Relaxed structures: MgRh2Ni

One point defect at a time was put into MgRh2Ni: Mg-on-Ni antisite; Mg-on-Rh antisite (site 1 of 2). The perfect cell has 32 atoms. Its lattice was held, and the atoms relaxed.

A neutral Mg-on-Ni antisite in MgRh2Ni (I-4m2), 32-atom cell, relaxed in r2SCAN:
{"group": "P-4m2", "cell": {"a": 7.49, "c": 7.637}, "sites": [["Mg", "1b", 0.5, 0.5, 0], ["Mg", "4j", 0, 0.2523, 0.7463], ["Mg", "4k", 0.2424, 0.5, 0.2545], ["Ni", "1a", 0, 0, 0], ["Ni", "2g", 0, 0.5, 0.9959], ["Ni", "4i", 0.2497, 0.2497, 0.5], ["Rh", "1c", 0.5, 0.5, 0.5], ["Rh", "1d", 0, 0, 0.5], ["Rh", "2g", 0, 0.5, 0.4975], ["Rh", "4h", 0.243, 0.243, 0], ["Rh", "4j", 0, 0.2456, 0.2515], ["Rh", "4k", 0.2496, 0.5, 0.749]]}

A neutral Mg-on-Ni antisite in MgRh2Ni (I-4m2), 32-atom cell, relaxed in PBEsol:
{"group": "P-4m2", "cell": {"a": 7.478, "c": 7.574}, "sites": [["Mg", "1b", 0.5, 0.5, 0], ["Mg", "4j", 0, 0.2518, 0.7466], ["Mg", "4k", 0.243, 0.5, 0.2543], ["Ni", "1a", 0, 0, 0], ["Ni", "2g", 0, 0.5, 0.9966], ["Ni", "4i", 0.2496, 0.2496, 0.5], ["Rh", "1c", 0.5, 0.5, 0.5], ["Rh", "1d", 0, 0, 0.5], ["Rh", "2g", 0, 0.5, 0.4977], ["Rh", "4h", 0.2431, 0.2431, 0], ["Rh", "4j", 0, 0.2461, 0.2515], ["Rh", "4k", 0.2489, 0.5, 0.7489]]}

A neutral Mg-on-Rh antisite (site 1 of 2) in MgRh2Ni (I-4m2), 32-atom cell, relaxed in r2SCAN:
{"group": "P-4m2", "cell": {"a": 7.49, "c": 7.637}, "sites": [["Mg", "1a", 0, 0, 0], ["Mg", "1b", 0.5, 0.5, 0], ["Mg", "1d", 0, 0, 0.5], ["Mg", "2g", 0, 0.5, 0.9948], ["Mg", "4i", 0.2566, 0.2566, 0.5], ["Ni", "4j", 0, 0.2551, 0.2446], ["Ni", "4k", 0.2525, 0.5, 0.751], ["Rh", "1c", 0.5, 0.5, 0.5], ["Rh", "2g", 0, 0.5, 0.4983], ["Rh", "4h", 0.2499, 0.2499, 0], ["Rh", "4j", 0, 0.2533, 0.7499], ["Rh", "4k", 0.2478, 0.5, 0.2465]]}

A neutral Mg-on-Rh antisite (site 1 of 2) in MgRh2Ni (I-4m2), 32-atom cell, relaxed in PBEsol:
{"group": "P-4m2", "cell": {"a": 7.478, "c": 7.574}, "sites": [["Mg", "1a", 0, 0, 0], ["Mg", "1b", 0.5, 0.5, 0], ["Mg", "1d", 0, 0, 0.5], ["Mg", "2g", 0, 0.5, 0.9958], ["Mg", "4i", 0.2559, 0.2559, 0.5], ["Ni", "4j", 0, 0.2552, 0.2444], ["Ni", "4k", 0.2523, 0.5, 0.7508], ["Rh", "1c", 0.5, 0.5, 0.5], ["Rh", "2g", 0, 0.5, 0.4984], ["Rh", "4h", 0.2502, 0.2502, 0], ["Rh", "4j", 0, 0.254, 0.7509], ["Rh", "4k", 0.2481, 0.5, 0.2471]]}
